Computed properties of Au3Ag2In2Sb3 (Pm)

Au3Ag2In2Sb3 was derived from Au3Ag2In2Sn3 (Pm; itself made from Au3In2 by substitution) by replacing Sn by Sb.

r2SCAN: meta-GGA DFT (VASP), gave the structure
PBEsol: plane-wave DFT (VASP), relaxed for itself
SevenNet-l3i5: machine-learned potential, relaxed for itself

Computing times, on virtual CPUs of a shared Intel Xeon server
Method | k-points | One run
r2SCAN (VASP) | 6×8×4 | not given
r2SCAN (GPAW) | 6×8×4 | 6.6 min on 8 CPUs
PBEsol (VASP) | 6×8×4 | not given
SCAN (GPAW) | 6×8×4 | 6.3 min on 8 CPUs
SevenNet-l3i5 | n/a | under 1 s on 1 CPU
One run is the wall time to compute the 10-atom cell from scratch, at fixed geometry with those k-points, plus any analysis of its bands, orbitals and charges, which differs between methods.

A machine-learned potential finds that this structure, once disturbed, distorts and gains at least 33 meV per atom. The density of states is a broadened average over interpolated bands, and can be 20% or more from the value at the Fermi level itself.

Monoclinic, Pm (No. 6), with a = 5.593 Å, b = 4.091 Å, c = 10.503 Å, β = 104.9°
Ag 1a (0.340, 0, 0.6876), 1b (0.389, 1/2, 0.0964)
In 1b (0.623, 1/2, 0.8718), 1a (0.627, 0, 0.2757)
Sb 1a (0.806, 0, 0.6307), 1a (0.014, 0, 0.0220), 1a (0.204, 0, 0.3958)
Au 1b (0.106, 1/2, 0.8203), 1b (0.919, 1/2, 0.2006), 1b (0.972, 1/2, 0.4989)

At 0 K, SevenNet-l3i5 finds it unstable, with imaginary vibration at the zone centre (down to 26i cm⁻¹). In r2SCAN it is unstable against its elements.

Formation energy (eV/atom): r2SCAN gives 0.023, PBEsol gives 0.010, SevenNet-l3i5 gives −0.016
Volume per atom (Å³): r2SCAN gives 23.22, PBEsol gives 22.35, SevenNet-l3i5 gives 23.79
Density of states at E_F (states/eV per atom): r2SCAN gives 0.32, PBEsol gives 0.35

It has no band gap in r2SCAN.